Relaxed structures: Ni4AlAs3

In Ni4AlAs3, one Al atom in 4 was replaced by Ge, Sn or Hg. All runs used one cell of 32 atoms, in which the atoms and the lattice relaxed.

Ni4AlAs3 (P-6m2), relaxed in PBEsol (VASP):
{"group": "P-6m2", "cell": {"a": 3.61, "c": 9.759}, "sites": [["Al", "1c", "1/3", "2/3", 0], ["As", "1d", "1/3", "2/3", 0.5], ["As", "2g", 0, 0, 0.2406], ["Ni", "2i", "2/3", "1/3", 0.1269], ["Ni", "2i", "2/3", "1/3", 0.3747]]}

Ge substituting for Al in Ni4AlAs3 (P-6m2), 1 in 4, relaxed in PBEsol (VASP):
{"group": "P-6m2", "cell": {"a": 7.205, "c": 9.798}, "sites": [["Al", "3j", 0.0018, 0.5009, 0], ["As", "1b", 0, 0, 0.5], ["As", "2h", "1/3", "2/3", 0.2305], ["As", "3k", 0.0018, 0.5009, 0.5], ["As", "6n", 0.3365, 0.1683, 0.2461], ["Ge", "1a", 0, 0, 0], ["Ni", "2i", "2/3", "1/3", 0.1269], ["Ni", "2i", "2/3", "1/3", 0.3759], ["Ni", "6n", 0.162, 0.3239, 0.1263], ["Ni", "6n", 0.1687, 0.3374, 0.374]]}

Sn substituting for Al in Ni4AlAs3 (P-6m2), 1 in 4, relaxed in PBEsol (VASP):
{"group": "P-6m2", "cell": {"a": 7.241, "c": 9.841}, "sites": [["Al", "3j", 0.5009, 0.0019, 0], ["As", "1b", 0, 0, 0.5], ["As", "2h", "1/3", "2/3", 0.2474], ["As", "3k", 0.5005, 0.001, 0.5], ["As", "6n", 0.3361, 0.168, 0.2438], ["Ni", "2i", "2/3", "1/3", 0.1271], ["Ni", "2i", "2/3", "1/3", 0.3754], ["Ni", "6n", 0.1658, 0.3316, 0.3761], ["Ni", "6n", 0.1719, 0.3438, 0.1305], ["Sn", "1a", 0, 0, 0]]}

Hg substituting for Al in Ni4AlAs3 (P-6m2), 1 in 4, relaxed in PBEsol (VASP):
{"group": "P-6m2", "cell": {"a": 7.219, "c": 9.914}, "sites": [["Al", "3j", 0.5003, 0.0005, 0], ["As", "1b", 0, 0, 0.5], ["As", "2h", "1/3", "2/3", 0.2513], ["As", "3k", 0.5011, 0.0021, 0.5], ["As", "6n", 0.3357, 0.1678, 0.2432], ["Hg", "1a", 0, 0, 0], ["Ni", "2i", "2/3", "1/3", 0.1271], ["Ni", "2i", "2/3", "1/3", 0.3753], ["Ni", "6n", 0.1653, 0.3305, 0.3774], ["Ni", "6n", 0.1744, 0.3488, 0.1334]]}
